Relaxed structures from a DFT study of Ti on As's site in As2Se3 (C2/m)

They can include metastable forms and reference structures, such as a clean host or a free molecule. Learned potentials proposed many of the starting structures, and made any amorphous part.

A periodic cell (As19Se30Ti, charge +1), relaxed in r2SCAN+rVV10 with forces of up to 0.15 eV/Å left:
50
Lattice="-0.8078 0 9.4708 6.8407 -9.333 0.0162 6.8407 9.333 0.0162" pbc="T T T"
Se 5.066 -5.547 0.301
Se 4.957 -1.832 0.276
Se 11.907 0.004 0.305
Se 4.961 1.841 0.273
Se 5.07 5.555 0.298
As 2.62 -1.892 1.34
As 9.554 0.005 1.313
As 2.623 1.899 1.338
As 9.518 -3.715 1.359
As 9.515 3.722 1.358
Se 7.152 0.001 2.647
Se 7.133 -3.719 2.696
Se 7.126 3.726 2.695
Se 7.169 -7.58 2.996
Se 7.165 7.587 2.998
Se 3.57 0.002 3.143
Se 3.457 -3.743 3.169
Se 10.308 -1.854 3.215
Se 10.302 1.864 3.213
Se 3.463 3.748 3.17
As 8.09 -5.586 4.146
As 8.062 -1.853 4.062
As 8.055 1.858 4.059
As 8.083 5.592 4.146
Ti 1.606 0.003 4.393
As 4.768 -1.844 5.323
As 4.766 1.848 5.32
As 4.811 -5.609 5.376
As 11.603 0.005 5.405
As 4.807 5.616 5.371
Se 2.429 -1.795 6.113
Se 2.429 1.801 6.112
Se 9.428 -3.692 6.289
Se 9.427 3.699 6.289
Se 9.4 0.005 6.371
Se 5.806 -7.471 6.736
Se 5.748 -3.667 6.701
Se 5.721 0.001 6.682
Se 5.744 3.672 6.698
Se 5.804 7.482 6.731
As 3.337 -3.814 8.222
As 10.199 -1.829 8.186
As 3.259 0.001 8.238
As 10.197 1.836 8.184
As 3.342 3.818 8.222
Se 7.835 -5.568 9.242
Se 7.872 -1.857 9.181
Se 0.954 0.004 9.204
Se 7.87 1.861 9.179
Se 7.833 5.574 9.238

A periodic cell (As19Se30Ti, charge -1), relaxed in r2SCAN+rVV10:
50
Lattice="-0.8078 0 9.4708 6.8407 -9.333 0.0162 6.8407 9.333 0.0162" pbc="T T T"
Se 4.946 -1.827 0.259
Se 11.839 0.002 0.268
Se 4.947 1.831 0.257
Se 5.041 -5.496 0.387
Se 5.042 5.498 0.388
As 9.5 0.002 1.257
As 9.572 -3.609 1.389
As 2.567 -1.902 1.392
As 2.566 1.909 1.394
As 9.57 3.614 1.391
Se 7.085 0.001 2.718
Se 7.089 -3.666 2.771
Se 7.087 3.67 2.771
Se 7.19 -7.531 2.937
Se 7.189 7.535 2.942
Se 10.321 -1.821 3.172
Se 3.566 0.001 3.168
Se 10.319 1.824 3.174
Se 3.438 -3.762 3.257
Se 3.433 3.765 3.257
As 8.079 -1.837 4.088
As 8.075 1.84 4.087
As 8.053 -5.531 4.177
As 8.057 5.534 4.177
Ti 1.536 0 4.478
As 4.633 -1.85 5.284
As 12.687 0.005 5.283
As 4.632 1.853 5.285
As 4.782 -5.627 5.391
As 4.783 5.631 5.391
Se 2.332 -1.81 6.152
Se 2.332 1.811 6.153
Se 9.379 -3.662 6.251
Se 9.378 3.666 6.254
Se 9.374 0.001 6.431
Se 5.692 -3.68 6.667
Se 5.593 0.001 6.666
Se 5.692 3.683 6.667
Se 5.855 -7.429 6.84
Se 5.856 7.436 6.837
As 10.128 -1.708 7.998
As 10.128 1.712 8
As 3.221 0.001 8.25
As 3.314 -3.805 8.314
As 3.316 3.806 8.316
Se 7.827 -1.887 9.199
Se 7.826 1.89 9.2
Se 7.823 -5.59 9.285
Se 0.89 0 9.297
Se 7.822 5.589 9.283

A periodic cell (As19Se30Ti, charge -1, net moment 2 μB), relaxed in r2SCAN+rVV10:
50
Lattice="-0.8078 0 9.4708 6.8407 -9.333 0.0162 6.8407 9.333 0.0162" pbc="T T T"
Se 4.924 -1.814 0.277
Se 11.895 0.001 0.303
Se 4.924 1.817 0.275
Se 5.063 -5.497 0.363
Se 5.062 5.501 0.364
As 9.579 0.003 1.292
As 9.583 -3.668 1.355
As 2.576 -1.858 1.43
As 2.574 1.865 1.431
As 9.582 3.67 1.354
Se 7.092 -3.648 2.721
Se 7.119 0.001 2.686
Se 7.094 3.653 2.722
Se 7.112 -7.498 2.921
Se 7.113 7.5 2.924
Se 10.334 -1.835 3.196
Se 3.438 0.002 3.151
Se 10.332 1.837 3.2
Se 3.423 -3.771 3.25
Se 3.42 3.772 3.251
As 8.005 -5.526 4.112
As 8.084 -1.831 4.066
As 8.081 1.833 4.066
As 8.009 5.529 4.116
Ti 1.348 0.001 4.446
As 4.655 -1.829 5.332
As 4.654 1.834 5.332
As 4.806 -5.579 5.39
As 12.305 0.003 5.395
As 4.808 5.584 5.391
Se 2.354 -1.82 6.16
Se 2.354 1.822 6.162
Se 9.427 -3.67 6.28
Se 9.426 3.673 6.282
Se 9.527 0.002 6.409
Se 5.703 -3.638 6.683
Se 5.647 0.003 6.702
Se 5.703 3.642 6.684
Se 5.876 -7.418 6.832
Se 5.877 7.422 6.831
As 10.179 -1.764 8.062
As 10.18 1.768 8.064
As 3.207 0 8.196
As 3.307 -3.767 8.31
As 3.308 3.768 8.312
Se 7.887 -1.86 9.174
Se 7.885 1.862 9.173
Se 7.828 -5.546 9.267
Se 0.905 0.001 9.291
Se 7.83 5.545 9.269

A periodic cell (As19Se30Ti, charge -3), relaxed in r2SCAN+rVV10:
50
Lattice="-0.8078 0 9.4708 6.8407 -9.333 0.0162 6.8407 9.333 0.0162" pbc="T T T"
Se 11.867 -0.002 0.228
Se 4.901 -1.79 0.296
Se 4.892 1.801 0.298
Se 5.052 -5.478 0.373
Se 5.036 5.483 0.386
As 9.555 0.013 1.238
As 9.573 3.634 1.349
As 9.559 -3.633 1.359
As 2.511 -1.865 1.456
As 2.498 1.857 1.455
Se 7.075 -3.604 2.731
Se 7.095 3.621 2.73
Se 7.114 0.006 2.756
Se 7.131 -7.586 2.946
Se 7.144 7.576 2.953
Se 3.494 0.004 3.086
Se 3.386 -3.75 3.234
Se 10.365 -1.845 3.162
Se 10.371 1.844 3.165
Se 3.358 3.75 3.231
As 7.963 -5.487 4.095
As 8.133 -1.831 4.074
As 8.139 1.84 4.073
As 7.996 5.488 4.107
Ti 1.453 0.005 4.484
As 12.657 -0.019 5.298
As 4.693 -1.819 5.391
As 4.687 1.847 5.386
As 4.903 -5.563 5.482
As 4.872 5.577 5.465
Se 9.423 -3.696 6.224
Se 2.348 -1.809 6.158
Se 2.345 1.821 6.158
Se 9.453 3.7 6.22
Se 9.387 0 6.404
Se 5.72 -3.564 6.737
Se 5.622 0.014 6.721
Se 5.712 3.589 6.731
Se 5.857 -7.431 6.815
Se 5.854 7.379 6.82
As 10.151 -1.737 7.948
As 10.178 1.731 7.937
As 3.15 0.004 8.24
As 3.306 -3.752 8.339
As 3.288 3.757 8.348
Se 7.844 -1.864 9.185
Se 7.847 1.874 9.188
Se 7.797 -5.553 9.26
Se 0.84 -0.006 9.269
Se 7.812 5.551 9.265

A periodic cell (As19Se30Ti, charge -3, net moment 2 μB), relaxed in r2SCAN+rVV10:
50
Lattice="-0.8078 0 9.4708 6.8407 -9.333 0.0162 6.8407 9.333 0.0162" pbc="T T T"
Se 5.011 -1.833 0.126
Se 5.013 -5.568 0.248
Se 11.807 0.048 0.248
Se 4.985 1.89 0.187
Se 5.031 5.606 0.244
As 2.766 -1.775 1.335
As 2.711 1.84 1.278
As 9.489 3.708 1.393
As 9.58 -3.601 1.511
As 9.603 -0.054 1.604
Se 7.127 -3.75 2.799
Se 7.116 -0.021 2.827
Se 7.136 3.795 2.768
Se 7.232 -7.634 3.006
Se 10.574 -1.843 3.022
Se 7.303 7.671 2.987
Se 3.682 0.012 3.129
Se 3.574 -3.719 3.174
Se 10.362 1.865 3.167
Se 3.54 3.754 3.221
As 8.13 -5.647 4.138
As 8.206 5.688 4.123
As 7.864 1.903 4.207
As 7.724 -1.907 4.349
Ti 1.692 0.02 4.459
As 5.356 -1.942 5.275
As 5.264 1.948 5.28
As 4.768 -5.657 5.368
As 11.38 0.005 5.392
As 4.663 5.676 5.372
Se 2.492 1.794 6.091
Se 2.297 -1.704 6.184
Se 9.348 3.732 6.202
Se 9.273 -3.707 6.28
Se 9.148 0.028 6.365
Se 5.678 -7.571 6.675
Se 5.871 -3.855 6.726
Se 5.812 0.02 6.747
Se 5.842 3.856 6.659
Se 5.609 7.54 6.701
As 3.199 -0.014 7.843
As 3.317 -3.755 8.206
As 10.016 -1.837 8.218
As 10.005 1.867 8.211
As 3.299 3.774 8.248
Se 7.871 -5.655 9.208
Se 0.992 0.01 9.213
Se 7.768 1.965 9.237
Se 7.878 5.651 9.246
Se 7.78 -1.892 9.302

A periodic cell (As19Se30Ti, charge -2, net moment 1 μB), relaxed in r2SCAN+rVV10:
50
Lattice="-0.8078 0 9.4708 6.8407 -9.333 0.0162 6.8407 9.333 0.0162" pbc="T T T"
Se 4.931 -1.829 0.268
Se 11.852 0.003 0.273
Se 4.931 1.833 0.265
Se 5.045 -5.503 0.39
Se 5.045 5.506 0.393
As 9.526 0.003 1.258
As 9.574 -3.629 1.373
As 2.582 -1.859 1.418
As 2.58 1.864 1.419
As 9.572 3.633 1.373
Se 7.077 -3.652 2.742
Se 7.087 0.001 2.726
Se 7.077 3.657 2.74
Se 7.154 -7.53 2.927
Se 7.155 7.532 2.932
Se 3.562 0.002 3.108
Se 10.326 -1.825 3.179
Se 10.324 1.828 3.182
Se 3.414 -3.757 3.26
Se 3.411 3.758 3.26
As 8.005 -5.525 4.123
As 8.085 -1.838 4.078
As 8.081 1.841 4.077
As 8.009 5.527 4.125
Ti 1.487 0.001 4.449
As 4.653 -1.854 5.336
As 12.667 0.003 5.285
As 4.652 1.859 5.336
As 4.809 -5.62 5.415
As 4.809 5.626 5.414
Se 2.36 -1.823 6.182
Se 2.36 1.824 6.184
Se 9.397 -3.662 6.252
Se 9.398 3.667 6.254
Se 9.376 0.001 6.433
Se 5.704 -3.665 6.69
Se 5.607 0.002 6.71
Se 5.704 3.67 6.689
Se 5.857 -7.427 6.843
Se 5.859 7.43 6.841
As 10.136 -1.718 7.992
As 10.137 1.722 7.993
As 3.202 0.001 8.198
As 3.306 -3.793 8.328
As 3.306 3.795 8.329
Se 7.834 -1.882 9.198
Se 7.833 1.884 9.199
Se 7.828 -5.564 9.272
Se 0.889 0 9.273
Se 7.828 5.564 9.271

A periodic cell (As19Se30Ti, net moment 1 μB), relaxed in r2SCAN+rVV10 with forces of up to 0.22 eV/Å left:
50
Lattice="-0.8078 0 9.4708 6.8407 -9.333 0.0162 6.8407 9.333 0.0162" pbc="T T T"
Se 5.061 -5.536 0.313
Se 4.95 -1.852 0.277
Se 11.916 0.003 0.328
Se 4.952 1.86 0.276
Se 5.064 5.545 0.311
As 9.526 -3.728 1.345
As 9.577 0.003 1.315
As 9.523 3.735 1.346
As 2.62 -1.841 1.379
As 2.621 1.85 1.377
Se 7.116 -3.693 2.657
Se 7.136 0.002 2.662
Se 7.111 3.7 2.657
Se 7.134 -7.564 2.97
Se 7.131 7.572 2.973
Se 3.553 0.003 3.13
Se 3.42 -3.75 3.185
Se 10.319 -1.859 3.216
Se 10.315 1.866 3.215
Se 3.424 3.755 3.185
As 8.069 -1.85 4.046
As 8.065 1.855 4.045
As 8.016 -5.553 4.088
As 8.012 5.558 4.087
Ti 1.5 0.003 4.409
As 4.838 -5.578 5.396
As 4.767 -1.851 5.357
As 11.61 0.005 5.389
As 4.765 1.857 5.356
As 4.836 5.586 5.395
Se 2.463 -1.804 6.149
Se 2.462 1.811 6.15
Se 9.456 -3.688 6.293
Se 9.456 3.695 6.293
Se 9.416 0.005 6.369
Se 5.822 -7.486 6.712
Se 5.765 -3.65 6.734
Se 5.728 0.003 6.705
Se 5.763 3.655 6.732
Se 5.821 7.496 6.71
As 3.339 -3.783 8.217
As 10.213 -1.846 8.188
As 3.263 0.001 8.196
As 10.212 1.852 8.188
As 3.344 3.787 8.217
Se 7.859 -5.57 9.234
Se 7.89 -1.846 9.166
Se 0.959 0.003 9.185
Se 7.89 1.849 9.165
Se 7.857 5.575 9.233

A periodic cell (As19Se30Ti, charge +1), relaxed in r2SCAN+rVV10:
50
Lattice="-0.8078 0 9.4708 6.8407 -9.333 0.0162 6.8407 9.333 0.0162" pbc="T T T"
Se 5.085 -1.814 0.239
Se 5.086 1.812 0.234
Se 5.026 -5.616 0.324
Se 5.031 5.616 0.319
Se 11.852 -0.001 0.354
As 9.539 -3.7 1.309
As 2.801 -1.887 1.312
As 9.538 0.002 1.328
As 2.8 1.888 1.309
As 9.535 3.699 1.31
Se 7.112 -7.466 2.705
Se 7.038 -3.763 2.681
Se 7.014 -0.003 2.694
Se 7.031 3.761 2.678
Se 7.108 7.465 2.703
Se 3.438 -3.72 3.237
Se 10.228 -1.869 3.236
Se 10.223 1.869 3.234
Se 3.444 3.715 3.24
Se 3.469 -0.004 3.251
As 7.968 -1.884 4.048
As 7.962 1.881 4.044
As 8.029 -5.618 4.097
As 1.209 -0.002 4.061
As 8.022 5.615 4.094
As 4.822 -5.614 5.411
As 4.773 -1.901 5.382
As 11.672 0.003 5.433
As 4.774 1.897 5.382
As 4.816 5.615 5.403
Se 9.433 -3.732 6.34
Se 9.44 0.001 6.327
Se 9.435 3.732 6.342
Se 2.574 -1.822 6.394
Se 2.575 1.817 6.392
Se 5.808 -3.733 6.735
Se 5.805 3.734 6.732
Se 5.801 -7.473 6.786
Se 5.66 -0.003 6.797
Se 5.799 7.475 6.778
Ti 3.364 -0.002 8.126
As 3.375 -3.795 8.183
As 10.199 -1.839 8.177
As 10.199 1.839 8.179
As 3.38 3.793 8.181
Se 7.902 -5.617 9.204
Se 7.866 -1.877 9.184
Se 1.136 0 9.186
Se 7.865 1.87 9.182
Se 7.9 5.615 9.201

A periodic cell (As19Se30Ti, charge -1), relaxed in r2SCAN+rVV10:
50
Lattice="-0.8078 0 9.4708 6.8407 -9.333 0.0162 6.8407 9.333 0.0162" pbc="T T T"
Se 5.059 -1.777 0.167
Se 5.069 1.818 0.17
Se 5.053 -5.576 0.315
Se 11.866 -0.023 0.325
Se 4.998 5.632 0.262
As 9.531 -3.68 1.201
As 2.773 -1.875 1.221
As 2.792 1.896 1.379
As 9.622 0.127 1.503
As 9.637 3.603 1.485
Se 7.236 -7.459 2.75
Se 6.977 0.009 2.7
Se 6.977 3.771 2.682
Se 7.061 -3.731 2.775
Se 7.176 7.486 2.798
Se 10.373 1.864 3.073
Se 3.594 0.02 3.243
Se 3.533 3.754 3.223
Se 3.501 -3.756 3.322
Se 10.269 -1.819 3.269
As 8.012 -1.852 4.089
As 1.367 0.031 4.131
As 8.067 5.597 4.124
As 8.154 -5.596 4.169
As 7.364 1.903 4.207
As 5.003 1.921 5.144
As 4.747 -5.591 5.405
As 4.747 -1.89 5.355
As 11.594 0.022 5.428
As 4.796 5.646 5.359
Se 9.401 -3.716 6.254
Se 2.535 -1.806 6.328
Se 9.37 0.046 6.377
Se 9.378 3.723 6.393
Se 2.423 1.773 6.517
Se 5.776 -3.739 6.7
Se 5.603 0.048 6.746
Se 5.785 3.757 6.682
Se 5.769 7.51 6.729
Se 5.755 -7.465 6.764
Ti 3.274 0.081 8.033
As 3.321 3.669 8.09
As 3.316 -3.801 8.23
As 10.124 -1.801 8.215
As 10.166 1.856 8.194
Se 7.835 -1.924 9.137
Se 7.872 -5.623 9.249
Se 7.875 5.703 9.184
Se 1.101 -0.012 9.268
Se 7.88 1.906 9.259

A periodic cell (As19Se30Ti, charge -3), relaxed in r2SCAN+rVV10:
50
Lattice="-0.8078 0 9.4708 6.8407 -9.333 0.0162 6.8407 9.333 0.0162" pbc="T T T"
Se 5.045 -1.797 0.095
Se 5.043 1.779 0.092
Se 5 -5.607 0.225
Se 11.908 -0.008 0.188
Se 5.006 5.586 0.22
As 2.765 -1.878 1.319
As 2.766 1.859 1.317
As 9.619 -3.577 1.393
As 9.609 3.56 1.398
As 9.759 -0.008 1.662
Se 7.064 -0.012 2.699
Se 7.014 3.738 2.746
Se 7.327 -7.509 2.843
Se 7.021 -3.761 2.754
Se 7.329 7.486 2.84
Se 10.531 -1.851 3.07
Se 10.526 1.832 3.073
Se 3.753 -0.01 3.204
Se 3.594 -3.764 3.257
Se 3.6 3.74 3.258
As 8.216 -5.623 4.185
As 7.508 -1.9 4.249
As 7.491 1.88 4.245
As 8.213 5.605 4.182
As 1.615 -0.006 4.272
As 5.127 -1.93 5.182
As 5.107 1.909 5.173
As 4.674 -5.627 5.326
As 11.366 -0.008 5.347
As 4.673 5.608 5.322
Se 9.302 -3.738 6.274
Se 9.304 3.72 6.278
Se 2.373 -1.769 6.417
Se 9.166 -0.011 6.406
Se 2.369 1.745 6.417
Se 5.679 -7.545 6.599
Se 5.827 -3.822 6.646
Se 5.818 3.798 6.638
Se 5.675 7.527 6.598
Se 5.601 -0.009 6.747
Ti 3.175 -0.015 7.925
As 3.269 -3.706 8.147
As 3.27 3.685 8.143
As 10.077 -1.837 8.175
As 10.079 1.822 8.179
Se 7.845 -1.957 9.226
Se 7.844 1.936 9.226
Se 7.87 -5.709 9.25
Se 1.06 -0.012 9.326
Se 7.87 5.685 9.251

A periodic cell (As19Se30Ti, charge -2, atomic moments summing to 0.6 μB), relaxed in r2SCAN+rVV10:
50
Lattice="-0.8078 0 9.4708 6.8407 -9.333 0.0162 6.8407 9.333 0.0162" pbc="T T T"
Se 5.065 -1.794 0.168
Se 5.076 1.819 0.189
Se 5.04 -5.584 0.317
Se 11.842 -0.033 0.319
Se 4.987 5.64 0.273
As 9.52 -3.708 1.216
As 2.781 -1.869 1.233
As 2.81 1.885 1.399
As 9.598 0.131 1.508
As 9.634 3.614 1.503
Se 6.969 0.033 2.707
Se 6.983 3.795 2.682
Se 7.231 -7.481 2.754
Se 7.028 -3.767 2.758
Se 7.164 7.499 2.778
Se 10.388 1.859 3.068
Se 3.609 0.013 3.242
Se 3.532 3.756 3.216
Se 3.505 -3.783 3.304
Se 10.234 -1.817 3.274
As 8.139 -5.588 4.128
As 7.966 -1.866 4.053
As 1.368 0.014 4.101
As 8.064 5.595 4.089
As 7.394 1.916 4.208
As 5.065 1.943 5.173
As 4.764 -5.617 5.426
As 4.836 -1.929 5.429
As 11.586 0.009 5.447
As 4.826 5.669 5.399
Se 9.42 -3.727 6.25
Se 2.6 -1.805 6.333
Se 9.346 0.038 6.366
Se 9.374 3.715 6.382
Se 2.438 1.776 6.516
Se 5.809 -3.809 6.734
Se 5.813 3.761 6.695
Se 5.755 -7.49 6.758
Se 5.634 0.059 6.767
Se 5.786 7.536 6.751
Ti 3.315 0.079 8.032
As 3.321 3.638 8.072
As 3.313 -3.811 8.22
As 10.117 -1.826 8.208
As 10.143 1.842 8.192
Se 7.833 -1.943 9.136
Se 7.877 -5.639 9.247
Se 7.866 1.899 9.247
Se 7.876 5.699 9.185
Se 1.121 -0.016 9.267

A periodic cell (As19Se30Ti, atomic moments summing to 0.8 μB), relaxed in r2SCAN+rVV10:
50
Lattice="-0.8078 0 9.4708 6.8407 -9.333 0.0162 6.8407 9.333 0.0162" pbc="T T T"
Se 5.015 -5.612 0.333
Se 5.064 -1.842 0.257
Se 5.066 1.841 0.255
Se 5.023 5.612 0.328
Se 11.839 0 0.358
As 9.534 -3.72 1.314
As 2.773 -1.86 1.297
As 9.531 0.001 1.322
As 2.774 1.859 1.297
As 9.525 3.722 1.314
Se 7.113 -7.47 2.74
Se 7.036 -3.769 2.684
Se 7.007 -0.004 2.693
Se 7.026 3.764 2.679
Se 7.107 7.47 2.739
Se 3.434 -3.748 3.244
Se 10.221 -1.861 3.232
Se 3.474 -0.004 3.246
Se 10.214 1.861 3.227
Se 3.447 3.74 3.254
As 7.961 -1.888 4.047
As 7.953 1.883 4.041
As 8.04 -5.611 4.113
As 1.225 -0.003 4.088
As 8.03 5.608 4.109
As 4.809 -5.617 5.404
As 4.802 -1.91 5.367
As 11.659 0 5.434
As 4.797 1.903 5.37
As 4.796 5.614 5.393
Se 9.427 -3.72 6.339
Se 9.427 0.001 6.339
Se 9.433 3.718 6.339
Se 2.597 -1.836 6.353
Se 2.592 1.834 6.357
Se 5.804 -3.745 6.741
Se 5.8 3.74 6.734
Se 5.794 -7.48 6.778
Se 5.692 -0.008 6.761
Se 5.793 7.479 6.768
Ti 3.382 -0.003 8.078
As 3.381 -3.773 8.207
As 10.189 -1.852 8.176
As 10.185 1.85 8.178
As 3.386 3.767 8.206
Se 7.893 -5.629 9.201
Se 7.863 -1.886 9.181
Se 1.097 0.002 9.233
Se 7.858 1.875 9.179
Se 7.888 5.628 9.194

A periodic cell (As19Se30Ti, charge +1), relaxed in HSE06:
50
Lattice="-0.8078 0 9.4708 6.8407 -9.333 0.0162 6.8407 9.333 0.0162" pbc="T T T"
Se 5.059 -1.802 0.211
Se 5.06 1.806 0.208
Se 5.003 -5.617 0.305
Se 11.82 0 0.338
Se 5.007 5.616 0.299
As 9.554 -3.696 1.321
As 2.816 -1.877 1.311
As 9.549 0.001 1.347
As 2.816 1.877 1.309
As 9.55 3.698 1.321
Se 7.143 -7.47 2.718
Se 7.055 -3.758 2.696
Se 7.027 -0.002 2.705
Se 7.048 3.755 2.693
Se 7.14 7.468 2.718
Se 3.446 -3.717 3.236
Se 10.24 -1.868 3.237
Se 10.234 1.867 3.233
Se 3.451 3.711 3.24
Se 3.475 -0.004 3.252
As 7.991 -1.881 4.031
As 7.986 1.878 4.029
As 8.05 -5.613 4.082
As 1.234 -0.001 4.059
As 8.045 5.609 4.079
As 4.807 -5.617 5.408
As 4.748 -1.898 5.386
As 11.656 0.001 5.431
As 4.749 1.894 5.384
As 4.802 5.618 5.403
Se 9.435 -3.732 6.343
Se 9.443 0.001 6.338
Se 9.438 3.733 6.346
Se 2.57 -1.811 6.401
Se 2.571 1.808 6.398
Se 5.776 -3.736 6.715
Se 5.773 3.734 6.712
Se 5.772 -7.476 6.769
Se 5.611 -0.002 6.808
Se 5.771 7.477 6.765
Ti 3.342 0 8.123
As 3.358 -3.802 8.178
As 10.185 -1.838 8.176
As 10.184 1.838 8.178
As 3.363 3.8 8.174
Se 7.934 -5.619 9.231
Se 7.896 -1.875 9.211
Se 1.157 -0.002 9.182
Se 7.894 1.867 9.211
Se 7.931 5.617 9.226

A periodic cell (As19Se30Ti, net moment 1 μB), relaxed in HSE06:
50
Lattice="-0.8078 0 9.4708 6.8407 -9.333 0.0162 6.8407 9.333 0.0162" pbc="T T T"
Se 5.054 -1.831 0.241
Se 4.996 -5.604 0.314
Se 5.033 1.845 0.26
Se 5.006 5.61 0.312
Se 11.818 0 0.351
As 9.558 -3.724 1.329
As 2.776 -1.823 1.281
As 9.547 0.003 1.323
As 2.767 1.84 1.298
As 9.547 3.734 1.323
Se 7.062 -3.763 2.704
Se 7.025 0 2.702
Se 7.051 3.756 2.703
Se 7.124 -7.472 2.766
Se 7.134 7.465 2.75
Se 3.446 -3.764 3.249
Se 10.224 -1.853 3.229
Se 3.483 0.003 3.235
Se 10.224 1.858 3.215
Se 3.465 3.765 3.281
As 7.98 -1.877 4.037
As 7.981 1.876 4.031
As 8.069 -5.601 4.107
As 1.247 -0.005 4.08
As 8.06 5.6 4.102
As 4.787 -1.926 5.332
As 4.788 -5.62 5.41
As 11.643 -0.001 5.449
As 4.753 1.891 5.38
As 4.774 5.605 5.403
Se 9.418 -3.709 6.349
Se 2.606 -1.845 6.322
Se 9.427 0.003 6.349
Se 9.425 3.71 6.348
Se 2.562 1.838 6.354
Se 5.783 -3.749 6.716
Se 5.666 -0.034 6.731
Se 5.772 3.729 6.718
Se 5.773 -7.478 6.77
Se 5.772 7.474 6.759
Ti 3.383 -0.013 8.044
As 3.369 -3.758 8.197
As 10.173 -1.857 8.174
As 10.166 1.851 8.179
As 3.371 3.754 8.223
Se 7.913 -5.624 9.224
Se 7.888 -1.893 9.201
Se 7.881 1.876 9.197
Se 7.915 5.637 9.206
Se 1.091 0.021 9.262

A periodic cell (As19Se30Ti, charge -1), relaxed in HSE06:
50
Lattice="-0.8078 0 9.4708 6.8407 -9.333 0.0162 6.8407 9.333 0.0162" pbc="T T T"
Se 5.046 -1.767 0.13
Se 5.062 1.818 0.13
Se 5.019 -5.546 0.301
Se 11.83 -0.04 0.317
Se 4.986 5.634 0.253
As 9.552 -3.683 1.194
As 2.785 -1.874 1.19
As 2.818 1.899 1.39
As 9.638 0.132 1.512
As 9.657 3.577 1.484
Se 7.285 -7.451 2.747
Se 6.994 3.773 2.747
Se 7.08 -3.727 2.801
Se 6.991 0.004 2.752
Se 7.204 7.482 2.81
Se 10.417 1.864 3.049
Se 3.614 0.019 3.232
Se 3.545 3.762 3.218
Se 10.266 -1.791 3.282
Se 3.501 -3.769 3.352
As 8.028 -1.85 4.099
As 1.399 0.018 4.102
As 8.088 5.601 4.14
As 8.18 -5.576 4.15
As 7.355 1.898 4.25
As 4.998 1.913 5.142
As 4.717 -1.904 5.341
As 4.71 -5.587 5.425
As 4.773 5.647 5.356
As 11.562 0.019 5.462
Se 9.399 -3.719 6.24
Se 2.53 -1.787 6.311
Se 9.354 0.054 6.406
Se 9.357 3.721 6.411
Se 2.379 1.779 6.533
Se 5.767 3.758 6.644
Se 5.758 -3.741 6.668
Se 5.567 0.042 6.723
Se 5.761 7.506 6.706
Se 5.729 -7.463 6.759
Ti 3.259 0.092 8.018
As 3.294 3.635 8.067
As 3.304 -3.795 8.216
As 10.13 -1.829 8.223
As 10.15 1.848 8.181
Se 7.861 -1.953 9.142
Se 7.891 5.733 9.174
Se 7.898 -5.624 9.274
Se 1.116 -0.006 9.294
Se 7.899 1.915 9.273

A periodic cell (As19Se30Ti, charge -2, net moment 1 μB), relaxed in HSE06:
50
Lattice="-0.8078 0 9.4708 6.8407 -9.333 0.0162 6.8407 9.333 0.0162" pbc="T T T"
Se 5.068 -1.812 0.179
Se 5.039 1.853 0.208
Se 5.004 -5.552 0.305
Se 11.822 -0.011 0.319
Se 5.004 5.681 0.321
As 9.576 -3.71 1.224
As 2.771 -1.844 1.18
As 2.799 1.859 1.378
As 9.624 0.131 1.494
As 9.649 3.588 1.474
Se 7.247 -7.454 2.815
Se 7.084 -3.74 2.825
Se 6.994 0.012 2.75
Se 6.99 3.785 2.764
Se 7.192 7.482 2.832
Se 10.407 1.878 3.026
Se 3.618 0.023 3.214
Se 3.501 -3.798 3.335
Se 10.262 -1.764 3.305
Se 3.569 3.78 3.254
As 8.025 -1.852 4.103
As 1.405 0.015 4.106
As 8.21 -5.575 4.182
As 8.103 5.6 4.159
As 7.386 1.897 4.257
As 5.018 1.896 5.118
As 4.796 -1.926 5.279
As 4.752 5.613 5.339
As 4.718 -5.614 5.412
As 11.56 0.011 5.461
Se 9.395 -3.706 6.253
Se 2.615 -1.811 6.25
Se 9.355 0.05 6.401
Se 9.363 3.73 6.397
Se 2.348 1.812 6.519
Se 5.754 3.726 6.641
Se 5.781 -3.768 6.655
Se 5.653 0.006 6.655
Se 5.758 7.494 6.696
Se 5.706 -7.47 6.784
Ti 3.34 0.03 8.006
As 3.251 3.525 8.033
As 3.324 -3.78 8.216
As 10.123 1.826 8.158
As 10.166 -1.882 8.274
Se 7.894 5.769 9.131
Se 7.879 -1.977 9.157
Se 7.893 -5.623 9.287
Se 1.09 0.028 9.325
Se 7.883 1.899 9.26

A periodic cell (As19Se30Ti, charge -3), relaxed in HSE06:
50
Lattice="-0.8078 0 9.4708 6.8407 -9.333 0.0162 6.8407 9.333 0.0162" pbc="T T T"
Se 5.046 -1.789 0.05
Se 5.043 1.771 0.047
Se 4.978 -5.589 0.221
Se 11.858 -0.009 0.191
Se 4.98 5.568 0.217
As 2.776 -1.884 1.302
As 2.776 1.862 1.301
As 9.668 -3.524 1.413
As 9.662 3.507 1.414
As 9.758 -0.009 1.624
Se 7.058 -0.011 2.717
Se 7.392 -7.492 2.831
Se 7.031 -3.766 2.793
Se 7.025 3.745 2.785
Se 7.394 7.469 2.826
Se 10.518 -1.832 3.036
Se 10.515 1.813 3.037
Se 3.789 -0.011 3.239
Se 3.613 -3.79 3.281
Se 3.618 3.765 3.284
As 8.241 -5.601 4.182
As 8.236 5.58 4.175
As 7.431 -1.897 4.266
As 1.655 -0.007 4.259
As 7.417 1.878 4.263
As 5.057 -1.935 5.169
As 5.039 1.915 5.161
As 4.678 -5.618 5.326
As 4.677 5.599 5.323
As 11.369 -0.009 5.419
Se 9.325 -3.731 6.264
Se 9.326 3.714 6.27
Se 2.356 -1.753 6.423
Se 2.353 1.729 6.423
Se 9.17 -0.009 6.455
Se 5.665 -7.56 6.621
Se 5.813 -3.834 6.604
Se 5.806 3.811 6.599
Se 5.666 7.543 6.621
Se 5.549 -0.01 6.703
Ti 3.173 -0.014 7.9
As 3.256 -3.67 8.16
As 10.064 -1.845 8.167
As 10.063 1.83 8.171
As 3.256 3.651 8.158
Se 7.866 -1.985 9.223
Se 7.863 1.961 9.223
Se 7.891 -5.764 9.255
Se 7.891 5.742 9.254
Se 1.093 -0.012 9.359
